Tetragonal Yb2NbAsO8 from first principles

Yb2NbAsO8 was derived from YbVO4 (I41/amd) by replacing V by Nb, then replacing 50% of the Nb by As in an ordered pattern.

HSE06: hybrid DFT (VASP), gave the structure
r2SCAN: meta-GGA DFT (VASP), relaxed for itself
MACE-MPA-0: machine-learned potential, relaxed for itself

Computing times, on virtual CPUs of a shared Intel Xeon server
Method | k-points | One run
HSE06 (VASP) | 2×2×2 | 7.6 min on 2 CPUs
r2SCAN (VASP) | 6×6×6 | 3.4 min on 2 CPUs
TPSS (VASP) | 6×6×6 | 3 min on 4 CPUs
MGGAC (VASP) | 6×6×6 | 5.9 min on 1 CPU
r2SCAN0 (VASP) | 3×3×3 | 4.8 min on 16 CPUs
HSE06+BSE (VASP) | 4×4×4 | 13 min on 16 CPUs
MACE-MPA-0 | n/a | under 1 s on 1 CPU
One run is the wall time to compute the 12-atom cell from scratch, at fixed geometry with those k-points, plus any analysis of its bands, orbitals and charges, which differs between methods. Semilocal runs correct the energies, forces and stresses of HSE06 (VASP) for a coarse k-mesh, and a single run's time leaves them out. The time of a method with +BSE in its name includes its semilocal bands and screening, but not the run whose gap it borrows.

HSE06: The 4f electrons are frozen in the core as in Yb3+, so there are no 4f levels or moments. r2SCAN: The 4f electrons are frozen in the core as in Yb3+, so there are no 4f levels or moments. HSE06 (VASP): The Yb_3 pseudopotential probably shares the error of its neighbour Lu_3, which makes bonds to O and F up to about 1% shorter than in all-electron runs with the same functional, and volumes up to 4% smaller. r2SCAN (VASP): The Yb_3 pseudopotential probably shares the error of its neighbour Lu_3, which makes bonds to O and F up to about 1% shorter than in all-electron runs with the same functional, and volumes up to 4% smaller. The HSE06 k-mesh is coarse, which can put its gap about 0.1 eV off.

Property | HSE06 | r2SCAN | MACE-MPA-0
Band gap (eV) | 5.98 | 4.71 | n/a
Formation energy (eV/atom) | n/a | −3.058 | −2.325
Volume per atom (Å³) | 13.21 | 13.23 | 14.93
Bulk modulus (GPa) | 149 | 153 | 93
Harmonic-mean electron mass (m_e) | n/a | 0.687 | n/a
Harmonic-mean hole mass (m_e) | n/a | 7.78 | n/a

In HSE06 the gap is nearly direct. PBEsol in the program VASP disagrees on the harmonic-mean hole mass, giving 5.02 m_e. Excitons were added by the Bethe-Salpeter equation (HSE06+BSE, in VASP), on PBEsol bands moved rigidly to the gap of HSE06. In tests, such excitons' binding energies lay up to 35% above those of published calculations. The ions are held still. In a polar crystal their screening weakens the real binding, at times severalfold if it is well under 1 eV. The equation's k-mesh and limited bands can put its refractive index 5% off, or 10% near the absorption edge. HSE06's gap is often 1 to 3 eV too narrow in a wide-gap crystal, and about 1 eV in a thin film, which puts the excitons too low by as much, and an index up to 15% too high. In HSE06+BSE, the lowest direct exciton's binding energy is 0.97 eV, the lowest bright exciton's energy is 5.19 eV and the mean refractive index at 589 nm is 1.99. The binding energy counts from the smallest direct gap, and that exciton is dark or weak.

At 0 K, PBEsol in the program VASP finds no imaginary vibration at the zone centre.

data_Yb2NbAsO8
_symmetry_space_group_name_H-M 'I-4m2'
_symmetry_Int_Tables_number 119
_cell_length_a 7.038
_cell_length_b 7.038
_cell_length_c 6.4
_cell_angle_alpha 90
_cell_angle_beta 90
_cell_angle_gamma 90
loop_
_atom_site_label
_atom_site_fract_x
_atom_site_fract_y
_atom_site_fract_z
O1 0 0.1823 0.3276
O2 0.3082 0 0.0577
As1 0 0 0.5
Nb1 0.5 0 0.25
Yb1 0 0.5 0.25
Yb2 0 0 0

Yb has 8 O at 2.20 to 2.46 Å; Nb has 4 O at 1.83 Å; As has 4 O at 1.69 Å.